Relaxed structures: MnFePdNi

Films of MnFePdNi with (100) faces were cut to different thicknesses. Each has the bulk's composition, and bare surfaces. Indices refer to the conventional cell of the ordered crystal (Ama2). The in-plane lattice was held at the bulk's, and all atoms relaxed.

The (100) surface of MnFePdNi (Ama2), 4.3 Å film, spin-polarized, relaxed in PBE (Quantum ESPRESSO):
8
Lattice="5.2698 0.0075 0 -2.482 4.6487 0 0 0 15.1553" pbc="T T F"
Mn 2.01 1.172 6.351
Pd 0.723 3.484 6.536
Fe 3.369 3.555 6.53
Ni 4.646 1.167 6.691
Ni -1.165 4.646 8.464
Pd 2.729 2.282 8.62
Fe 1.543 4.648 8.625
Mn 0.084 2.325 8.804

The (100) surface of MnFePdNi (Ama2), 6.5 Å film, spin-polarized, relaxed in PBE (Quantum ESPRESSO):
12
Lattice="5.2698 0.0075 0 -2.482 4.6487 0 0 0 17.3106" pbc="T T F"
Mn 1.795 1.305 6.365
Pd 0.526 3.629 6.489
Ni 4.45 1.283 6.606
Fe 3.161 3.714 6.696
Pd 2.919 2.114 8.655
Mn 0.285 2.153 8.655
Ni -0.916 4.49 8.655
Fe 1.735 4.517 8.655
Fe 3.161 3.714 10.614
Ni 4.45 1.283 10.705
Pd 0.526 3.629 10.822
Mn 1.795 1.305 10.945

The (100) surface of MnFePdNi (Ama2), 8.6 Å film, spin-polarized, relaxed in PBE (Quantum ESPRESSO):
16
Lattice="5.2698 0.0075 0 -2.482 4.6487 0 0 0 19.4659" pbc="T T F"
Mn 2.077 1.115 6.32
Fe -1.719 3.448 6.527
Pd 0.893 3.467 6.556
Ni -0.505 1.06 6.67
Pd 2.987 2.122 8.594
Ni -0.905 4.478 8.561
Mn 0.315 2.152 8.675
Fe 1.785 4.509 8.782
Fe 3.131 3.703 10.684
Mn 1.748 1.294 10.791
Ni 4.374 1.317 10.905
Pd 0.46 3.635 10.872
Ni 1.173 0.056 12.796
Fe 3.851 0.113 12.939
Pd 2.634 2.424 12.91
Mn 0.002 2.358 13.146
